PtNiAl4 (P4/mmm)

This crystal was built from PtCuAl4 (P4/mmm; itself made from Al2Cu by substitution) by replacing Cu by Ni.

How was it computed?
Structure relaxed by PBE in the program VASP. Relaxed separately: the machine-learned potential MACE-MPA-0.

Computing times, on virtual CPUs of a shared server
Method | k-points | One run
PBE (VASP) | 8×8×6 | 52 s on 1 CPU
revTPSS (VASP) | 8×8×6 | 5.9 min on 1 CPU
MACE-MPA-0 | n/a | under 1 s on 1 CPU
One run is the wall time to compute the 6-atom cell from scratch, at fixed geometry with those k-points, plus any analysis of its bands, orbitals and charges, which differs between methods.

A machine-learned potential finds that this structure, once disturbed, distorts and gains at least 26 meV per atom. The density of states is a broadened average over interpolated bands, and can be 20% or more from the value at the Fermi level itself. The properties listed below are for a state with no moment on Ni.

Where are the atoms?
The crystal is tetragonal (P4/mmm). Its primitive cell in extended XYZ format, in Å:
6
Lattice="4.2146 0 0 0 4.2146 0 0 0 5.6048" pbc="T T T"
Al 2.107 0 1.334
Al 0 2.107 1.334
Al 2.107 0 4.271
Al 0 2.107 4.271
Ni 0 0 0
Pt 0 0 2.802

What does the calculation predict?
Property | PBE | MACE-MPA-0
Formation energy (eV/atom) | −0.515 | −0.544
Volume per atom (Å³) | 16.59 | 16.45
Bulk modulus (GPa) | n/a | 128
Density of states at E_F (states/eV per atom) | 0.52 | n/a
Highest phonon at Γ (cm⁻¹) | 368 | 375

It has no band gap in PBE, and the states at the Fermi level are mainly Ni d and Pt d.

What is known of its stability?
At 0 K, PBE finds no imaginary vibration at the zone centre, though MACE-MPA-0 finds it unstable, with imaginary vibration in a supercell of 48 atoms (down to 69i cm⁻¹).